Relaxed structures: PdSe2

Films of PdSe2 with (11-20) faces were cut to different thicknesses. Each has the bulk's composition, and bare surfaces. The in-plane lattice was held at the bulk's, and all atoms relaxed.

The (11-20) surface of PdSe2 (P-3m1), 3.8 Å film, relaxed in r2SCAN:
6
Lattice="5.036 0.0005 0 -0.0011 6.5071 0 0 0 14.8799" pbc="T T F"
Se 4.133 1.779 6.699
Se 0.899 4.729 6.699
Pd 2.517 0 7.114
Pd 2.516 3.254 7.766
Se 0.9 1.475 8.181
Se 4.132 5.033 8.181

The (11-20) surface of PdSe2 (P-3m1), 3.8 Å film, relaxed in PBEsol:
6
Lattice="4.7206 0.0004 0 -0.0012 6.4944 0 0 0 14.8799" pbc="T T F"
Se 3.878 1.836 6.648
Se 0.839 4.659 6.648
Pd 2.359 0 6.957
Pd 2.358 3.248 7.923
Se 0.839 1.412 8.232
Se 3.878 5.084 8.232

The (11-20) surface of PdSe2 (P-3m1), 5.6 Å film, relaxed in r2SCAN:
9
Lattice="5.036 0.0005 0 -0.0011 6.5071 0 0 0 16.7556" pbc="T T F"
Se 3.884 1.996 6.674
Se 1.147 4.512 6.674
Pd 2.516 0.001 6.764
Se 0.935 1.266 8.378
Pd 2.516 3.254 8.378
Se 4.096 5.242 8.378
Pd 2.516 0.001 9.991
Se 3.884 1.996 10.082
Se 1.147 4.512 10.082

The (11-20) surface of PdSe2 (P-3m1), 5.6 Å film, relaxed in PBEsol:
9
Lattice="4.7206 0.0004 0 -0.0012 6.4944 0 0 0 16.7556" pbc="T T F"
Pd 2.359 0.001 6.671
Se 3.677 2.009 6.659
Se 1.039 4.486 6.659
Se 0.876 1.224 8.378
Pd 2.358 3.248 8.378
Se 3.84 5.271 8.378
Pd 2.359 0 10.085
Se 3.677 2.009 10.097
Se 1.039 4.486 10.097

The (11-20) surface of PdSe2 (P-3m1), 7.5 Å film, relaxed in r2SCAN:
12
Lattice="5.036 0.0005 0 -0.0011 6.5071 0 0 0 18.6314" pbc="T T F"
Se 3.325 2.359 6.256
Se 1.705 4.149 6.256
Pd 2.516 0.001 6.707
Se 1.095 1.158 8.454
Pd 2.515 3.254 8.463
Se 3.935 5.35 8.454
Pd 2.516 0.001 10.169
Se 3.936 2.097 10.177
Se 1.094 4.411 10.177
Pd 2.515 3.254 11.924
Se 1.706 0.895 12.375
Se 3.325 5.613 12.375

The (11-20) surface of PdSe2 (P-3m1), 7.5 Å film, relaxed in PBEsol:
12
Lattice="4.7206 0.0004 0 -0.0012 6.4944 0 0 0 18.6314" pbc="T T F"
Se 3.179 2.331 6.296
Se 1.536 4.165 6.296
Pd 2.358 0.001 6.655
Se 0.984 1.136 8.444
Se 3.731 5.36 8.444
Pd 2.358 3.248 8.457
Pd 2.358 0.001 10.175
Se 3.732 2.112 10.187
Se 0.984 4.383 10.187
Pd 2.358 3.248 11.976
Se 1.537 0.918 12.335
Se 3.178 5.578 12.335

The (11-20) surface of PdSe2 (P-3m1), 9.4 Å film, relaxed in r2SCAN:
15
Lattice="5.036 0.0005 0 -0.0011 6.5071 0 0 0 20.5071" pbc="T T F"
Se 3.965 1.934 6.712
Se 1.061 4.58 6.716
Pd 2.514 0.003 7.066
Se 0.848 1.366 8.214
Se 4.176 5.147 8.22
Pd 2.513 3.255 8.307
Pd 2.515 0.001 10.254
Se 3.64 2.131 10.252
Se 1.39 4.377 10.255
Pd 2.516 3.253 12.2
Se 0.854 1.362 12.287
Se 4.181 5.142 12.293
Pd 2.515 6.506 13.441
Se 3.968 1.929 13.791
Se 1.064 4.575 13.795

The (11-20) surface of PdSe2 (P-3m1), 9.4 Å film, relaxed in PBEsol:
15
Lattice="4.7206 0.0004 0 -0.0012 6.4944 0 0 0 20.5071" pbc="T T F"
Se 3.752 1.961 6.717
Se 0.962 4.535 6.718
Pd 2.358 0.001 6.882
Se 0.846 1.285 8.322
Pd 2.357 3.248 8.343
Se 3.868 5.212 8.322
Pd 2.358 0.001 10.254
Se 3.537 2.108 10.253
Se 1.177 4.388 10.254
Se 0.846 1.284 12.186
Pd 2.357 3.248 12.165
Se 3.869 5.211 12.185
Pd 2.358 0 13.625
Se 3.752 1.961 13.789
Se 0.962 4.534 13.79
